Computed properties of CuSn2Sb3 (Cc)

The starting structure is a calculated one from the Alexandria database (agm005893007).

Method
The geometry is from r2SCAN (VASP, 500 eV cutoff) under symmetry constraints. Single-point runs followed with N12 (VASP). Values from PBEsol (VASP) and the machine-learned potential PET-OMat-S follow a separate relaxation.

Computing times, on virtual CPUs of a shared AMD EPYC server
Method | k-points | One run
r2SCAN (VASP) | 5×5×5 | not given
r2SCAN (GPAW) | 5×5×5 | 13 min on 8 CPUs
PBEsol (VASP) | 5×5×5 | not given
N12 (VASP) | 5×5×5 | not given
HSE06 (VASP) | 6×6×6 | not given
PET-OMat-S | n/a | under 1 s on 1 CPU
One run is the wall time to compute the 12-atom cell from scratch, at fixed geometry with those k-points, plus any analysis of its bands, orbitals and charges, which differs between methods. HSE06 (VASP) takes its exact exchange from every second k-point along each axis.

N12 is a nonseparable gradient functional of the Minnesota family, fitted to molecules and solids. The density of states is a broadened average over interpolated bands, and can be 20% or more from the value at the Fermi level itself.

Properties
Property | r2SCAN | PBEsol | PET-OMat-S | N12
Formation energy (eV/atom) | 0.006 | 0.059 | 0.033 | n/a
Volume per atom (Å³) | 31.74 | 31.23 | 32.78 | n/a
Bulk modulus (GPa) | n/a | n/a | 42 | n/a
Density of states within 0.4 eV of E_F (states/eV per atom) | 0.12 | 0.17 | n/a | 0.16

It has no band gap in r2SCAN.

Stability
At 0 K, PET-OMat-S finds no imaginary vibration at the zone centre.

Structure
The crystal is monoclinic (Cc). Its primitive cell in POSCAR format:
CuSn2Sb3
1.0
3.8841 -6.7137 0.0087
3.8841 6.7137 0.0087
-2.6298 0 7.2978
Cu Sn Sb
2 4 6
Direct
0.9184 0.0794 0.9996
0.0794 0.9184 0.4996
0.749 0.2395 0.4865
0.2395 0.749 0.9865
0.5585 0.394 0.986
0.394 0.5585 0.486
0.5671 0.7325 0.8767
0.7325 0.5671 0.3767
0.3409 0.8692 0.378
0.8692 0.3409 0.878
0.1566 0.0229 0.8439
0.0229 0.1566 0.3439